Relaxed structures: TaS2

A uniaxial stress strained TaS2 along [1-100]. Positive strain is tensile. The atoms and the rest of the lattice relaxed, so that the only stress is the imposed one.

TaS2 (P63/mmc), -1.5% uniaxial strain along [1-100], relaxed in r2SCAN+D3(BJ) (our DFT code):
{"group": "Cmcm", "cell": {"a": 3.338, "b": 5.663, "c": 12.118}, "sites": [["S", "8f", 0, 0.33, 0.6216], ["Ta", "4c", 0, 0.0046, 0.25]]}

TaS2 (P63/mmc), -1.5% uniaxial strain along [1-100], relaxed in rVV10 (our DFT code):
{"group": "Cmcm", "cell": {"a": 3.381, "b": 5.736, "c": 12.169}, "sites": [["S", "8f", 0, 0.3303, 0.6201], ["Ta", "4c", 0, 0.0042, 0.25]]}

TaS2 (P63/mmc), -1.5% uniaxial strain along [1-100], relaxed in HSE06+D3(BJ) (our DFT code):
{"group": "Cmcm", "cell": {"a": 3.296, "b": 5.593, "c": 11.604}, "sites": [["S", "8f", 0, 0.33, 0.616], ["Ta", "4c", 0, 0.0045, 0.25]]}

TaS2 (P63/mmc), -1.5% uniaxial strain along [1-100], relaxed in rev-vdW-DF2 (CP2K):
{"group": "Cmcm", "cell": {"a": 3.336, "b": 5.662, "c": 12.076}, "sites": [["S", "8f", 0, 0.3299, 0.6197], ["Ta", "4c", 0, 0.0047, 0.25]]}

TaS2 (P63/mmc), +1.5% uniaxial strain along [1-100], relaxed in r2SCAN+D3(BJ) (our DFT code):
{"group": "Cmcm", "cell": {"a": 3.304, "b": 5.836, "c": 12.086}, "sites": [["S", "8f", 0, 0.336, 0.1221], ["Ta", "4c", 0, 0.0038, 0.25]]}

TaS2 (P63/mmc), +1.5% uniaxial strain along [1-100], relaxed in rVV10 (our DFT code):
{"group": "Cmcm", "cell": {"a": 3.346, "b": 5.911, "c": 12.124}, "sites": [["S", "8f", 0, 0.3362, 0.1205], ["Ta", "4c", 0, 0.004, 0.25]]}

TaS2 (P63/mmc), +1.5% uniaxial strain along [1-100], relaxed in HSE06+D3(BJ) (our DFT code):
{"group": "Cmcm", "cell": {"a": 3.263, "b": 5.763, "c": 11.58}, "sites": [["S", "8f", 0, 0.336, 0.1166], ["Ta", "4c", 0, 0.0038, 0.25]]}

TaS2 (P63/mmc), +1.5% uniaxial strain along [1-100], relaxed in rev-vdW-DF2 (CP2K):
{"group": "Cmcm", "cell": {"a": 3.303, "b": 5.834, "c": 12.033}, "sites": [["S", "8f", 0, 0.3368, 0.1201], ["Ta", "4c", 0, 0.0047, 0.25]]}

TaS2 (P63/mmc), +3% uniaxial strain along [1-100], relaxed in r2SCAN+D3(BJ) (our DFT code):
{"group": "Cmcm", "cell": {"a": 3.291, "b": 5.922, "c": 12.067}, "sites": [["S", "8f", 0, 0.338, 0.1223], ["Ta", "4c", 0, 0.0069, 0.25]]}

TaS2 (P63/mmc), +3% uniaxial strain along [1-100], relaxed in rVV10 (our DFT code):
{"group": "Cmcm", "cell": {"a": 3.332, "b": 5.998, "c": 12.097}, "sites": [["S", "8f", 0, 0.3384, 0.1206], ["Ta", "4c", 0, 0.0072, 0.25]]}

TaS2 (P63/mmc), +3% uniaxial strain along [1-100], relaxed in HSE06+D3(BJ) (our DFT code):
{"group": "Cmcm", "cell": {"a": 3.251, "b": 5.849, "c": 11.562}, "sites": [["S", "8f", 0, 0.3377, 0.1169], ["Ta", "4c", 0, 0.0067, 0.25]]}

TaS2 (P63/mmc), +3% uniaxial strain along [1-100], relaxed in rev-vdW-DF2 (CP2K):
{"group": "Cmcm", "cell": {"a": 3.289, "b": 5.92, "c": 12.007}, "sites": [["S", "8f", 0, 0.3383, 0.1202], ["Ta", "4c", 0, 0.0073, 0.25]]}

TaS2 (P63/mmc), +3% uniaxial strain along [1-100], other dimensions held, relaxed in r2SCAN+D3(BJ) (our DFT code):
{"group": "Cmcm", "cell": {"a": 3.32, "b": 5.922, "c": 12.109}, "sites": [["S", "8f", 0, 0.3383, 0.123], ["Ta", "4c", 0, 0.0066, 0.25]]}

TaS2 (P63/mmc), +3% uniaxial strain along [1-100], other dimensions held, relaxed in rVV10 (our DFT code):
{"group": "Cmcm", "cell": {"a": 3.362, "b": 5.998, "c": 12.153}, "sites": [["S", "8f", 0, 0.3368, 0.1216], ["Ta", "4c", 0, 0.0051, 0.25]]}

TaS2 (P63/mmc), +3% uniaxial strain along [1-100], other dimensions held, relaxed in HSE06+D3(BJ) (our DFT code):
{"group": "Cmcm", "cell": {"a": 3.278, "b": 5.849, "c": 11.6}, "sites": [["S", "8f", 0, 0.3367, 0.1176], ["Ta", "4c", 0, 0.005, 0.25]]}

TaS2 (P63/mmc), +3% uniaxial strain along [1-100], other dimensions held, relaxed in rev-vdW-DF2 (CP2K):
{"group": "Cmcm", "cell": {"a": 3.319, "b": 5.92, "c": 12.055}, "sites": [["S", "8f", 0, 0.3377, 0.1211], ["Ta", "4c", 0, 0.0061, 0.25]]}
